Relaxed structures: Zr3NbC2N2

In Zr3NbC2N2, every Nb atom was replaced by V or Mo. Each began in the structure of Zr3NbC2N2, and the atoms and the lattice relaxed within its symmetry.

Zr3NbC2N2 (P-6m2), relaxed in LDA (VASP):
{"group": "P-6m2", "cell": {"a": 3.16, "c": 10.79}, "sites": [["C", "2i", "2/3", "1/3", 0.1195], ["N", "2i", "2/3", "1/3", 0.376], ["Nb", "1a", 0, 0, 0], ["Zr", "1b", 0, 0, 0.5], ["Zr", "2h", "1/3", "2/3", 0.2443]]}

Zr3NbC2N2 (P-6m2), relaxed in r2SCAN+D3(BJ)-ATM (our DFT code):
{"group": "P-6m2", "cell": {"a": 3.186, "c": 10.912}, "sites": [["C", "2i", "2/3", "1/3", 0.1191], ["N", "2i", "2/3", "1/3", 0.3757], ["Nb", "1a", 0, 0, 0], ["Zr", "1b", 0, 0, 0.5], ["Zr", "2h", "1/3", "2/3", 0.2433]]}

Zr3NbC2N2 (P-6m2), relaxed in r2SCAN-L (VASP):
{"group": "P-6m2", "cell": {"a": 3.197, "c": 10.948}, "sites": [["C", "2i", "2/3", "1/3", 0.1191], ["N", "2i", "2/3", "1/3", 0.3757], ["Nb", "1a", 0, 0, 0], ["Zr", "1b", 0, 0, 0.5], ["Zr", "2h", "1/3", "2/3", 0.2434]]}

Zr3NbC2N2 (P-6m2), relaxed in rev-vdW-DF2 (CP2K):
{"group": "P-6m2", "cell": {"a": 3.186, "c": 10.916}, "sites": [["C", "2i", "2/3", "1/3", 0.1188], ["N", "2i", "2/3", "1/3", 0.3756], ["Nb", "1a", 0, 0, 0], ["Zr", "1b", 0, 0, 0.5], ["Zr", "2h", "1/3", "2/3", 0.2433]]}

Zr3VC2N2 (P-6m2), unstable to distortion according to a learned potential, relaxed in PBEsol (our DFT code):
{"group": "P-6m2", "cell": {"a": 3.144, "c": 10.445}, "sites": [["C", "2i", "2/3", "1/3", 0.0986], ["N", "2i", "2/3", "1/3", 0.3701], ["V", "1a", 0, 0, 0], ["Zr", "1b", 0, 0, 0.5], ["Zr", "2h", "1/3", "2/3", 0.2344]]}

Zr3VC2N2 (P-6m2), unstable to distortion according to a learned potential, relaxed in LDA (VASP):
{"group": "P-6m2", "cell": {"a": 3.129, "c": 10.392}, "sites": [["C", "2i", "2/3", "1/3", 0.0982], ["N", "2i", "2/3", "1/3", 0.37], ["V", "1a", 0, 0, 0], ["Zr", "1b", 0, 0, 0.5], ["Zr", "2h", "1/3", "2/3", 0.2346]]}

Zr3VC2N2 (P-6m2), unstable to distortion according to a learned potential, relaxed in r2SCAN-L (VASP):
{"group": "P-6m2", "cell": {"a": 3.163, "c": 10.624}, "sites": [["C", "2i", "2/3", "1/3", 0.1026], ["N", "2i", "2/3", "1/3", 0.371], ["V", "1a", 0, 0, 0], ["Zr", "1b", 0, 0, 0.5], ["Zr", "2h", "1/3", "2/3", 0.2348]]}

Zr3VC2N2 (P-6m2), unstable to distortion according to a learned potential, relaxed in rev-vdW-DF2 (CP2K):
{"group": "P-6m2", "cell": {"a": 3.154, "c": 10.57}, "sites": [["C", "2i", "2/3", "1/3", 0.1013], ["N", "2i", "2/3", "1/3", 0.3707], ["V", "1a", 0, 0, 0], ["Zr", "1b", 0, 0, 0.5], ["Zr", "2h", "1/3", "2/3", 0.2345]]}

Zr3MoC2N2 (P-6m2), relaxed in PBEsol (our DFT code):
{"group": "P-6m2", "cell": {"a": 3.13, "c": 10.818}, "sites": [["C", "2i", "2/3", "1/3", 0.1134], ["Mo", "1a", 0, 0, 0], ["N", "2i", "2/3", "1/3", 0.3743], ["Zr", "1b", 0, 0, 0.5], ["Zr", "2h", "1/3", "2/3", 0.2463]]}

Zr3MoC2N2 (P-6m2), relaxed in LDA (VASP):
{"group": "P-6m2", "cell": {"a": 3.114, "c": 10.772}, "sites": [["C", "2i", "2/3", "1/3", 0.1133], ["Mo", "1a", 0, 0, 0], ["N", "2i", "2/3", "1/3", 0.3743], ["Zr", "1b", 0, 0, 0.5], ["Zr", "2h", "1/3", "2/3", 0.2465]]}

Zr3MoC2N2 (P-6m2), relaxed in r2SCAN+D3(BJ)-ATM (our DFT code):
{"group": "P-6m2", "cell": {"a": 3.144, "c": 10.893}, "sites": [["C", "2i", "2/3", "1/3", 0.1139], ["Mo", "1a", 0, 0, 0], ["N", "2i", "2/3", "1/3", 0.374], ["Zr", "1b", 0, 0, 0.5], ["Zr", "2h", "1/3", "2/3", 0.2461]]}

Zr3MoC2N2 (P-6m2), relaxed in r2SCAN-L (VASP):
{"group": "P-6m2", "cell": {"a": 3.157, "c": 10.937}, "sites": [["C", "2i", "2/3", "1/3", 0.1142], ["Mo", "1a", 0, 0, 0], ["N", "2i", "2/3", "1/3", 0.3742], ["Zr", "1b", 0, 0, 0.5], ["Zr", "2h", "1/3", "2/3", 0.2462]]}

Zr3MoC2N2 (P-6m2), relaxed in rev-vdW-DF2 (CP2K):
{"group": "P-6m2", "cell": {"a": 3.145, "c": 10.909}, "sites": [["C", "2i", "2/3", "1/3", 0.114], ["Mo", "1a", 0, 0, 0], ["N", "2i", "2/3", "1/3", 0.3742], ["Zr", "1b", 0, 0, 0.5], ["Zr", "2h", "1/3", "2/3", 0.246]]}
